Magnetic moments of Sm2Mn2Ni15 (R-3m)

The starting structure is that of Sm2Cr2Fe15 (R-3m), with Fe replaced by Ni, and Cr replaced by Mn.

VASP relaxed the atoms and the lattice in PBE, with PBE PAW potentials (Mn_pv, Ni_pv, Sm_3), a 520 eV cutoff, Gaussian smearing of 0.1 eV and 4×4×4 k-points along the computed cell's own vectors. The spins are collinear and spin–orbit coupling is left out, so no moment has an orbital part. An atom's moment is the part within a sphere round it, so the atoms' moments needn't add up to the cell's. In a test, such moments on V to Ni lay typically 0.2 to 0.4 μB from measured ordered moments.

Computing times, on virtual CPUs of a shared Intel Xeon server
Method | k-points | Work | Runs | Total CPU time
PBE (VASP) | 4×4×4 | 1 cell of 19 atoms, relaxed | 2 | 52 min
A total includes any relaxation, mostly from another method's geometry, and further runs for band edges, spin states, other properties or references, whose cells and meshes can differ.

The 4f electrons of Sm are frozen in the core, as in Sm³⁺, so no computed moment includes theirs. By Hund's rules the free ion has 0.71 μB, from spin and orbit together, and a crystal's field can lower that. The PBE formation energy is against the pure elements, each relaxed by the same method, and has no fitted corrections. In a test on known compounds, such values lay typically 0.05 eV per atom from measured enthalpies, and over 0.18 in one case of ten. It doesn't show whether the crystal is stable against other compounds.

Property | Method and value
Net spin moment of the 19-atom cell, without the 4f electrons of Sm | PBE gives 13.05 μB
Formation energy | PBE gives −0.199 eV/atom
Volume | PBE gives 12.92 Å³ per atom

In PBE the state given has parallel spins, and no gap or one of under 0.1 eV. Its spins started with sizes of 4 μB on Mn and 1.5 μB on Ni. The crystal was relaxed from a start with parallel spins. No other order was tried, so the true one is left open. The relaxation kept the symmetry of the atoms and their starting spins. Any distortions of under 0.02 Å were then averaged out.

The crystal is trigonal (R-3m). Its 19-atom cell in extended XYZ format, in Å:
19
Lattice="4.1704 2.4078 4.0744 -4.1704 2.4078 4.0744 0 -4.8155 4.0744" pbc="T T T"
Mn 0 0 1.239
Mn 0 0 10.984
Ni -2.099 1.212 6.247
Ni 0 -2.424 6.247
Ni -2.085 1.204 2.037
Ni 2.085 1.204 2.037
Ni 0 -2.408 2.037
Ni 1.226 -2.692 4.074
Ni -2.945 0.285 4.074
Ni 1.719 2.408 4.074
Ni 2.945 0.285 4.074
Ni -1.226 -2.692 4.074
Ni -1.719 2.408 4.074
Ni 0 2.424 5.976
Ni 2.099 -1.212 5.976
Ni -2.099 -1.212 5.976
Ni 2.099 1.212 6.247
Sm 0 0 7.997
Sm 0 0 4.226

Spin moments in μB, without the 4f electrons of Sm, in the same order of atoms:
PBE: 3.37 3.37 0.44 0.44 0.47 0.47 0.47 0.45 0.45 0.45 0.45 0.45 0.45 0.44 0.44 0.44 0.44 −0.07 −0.07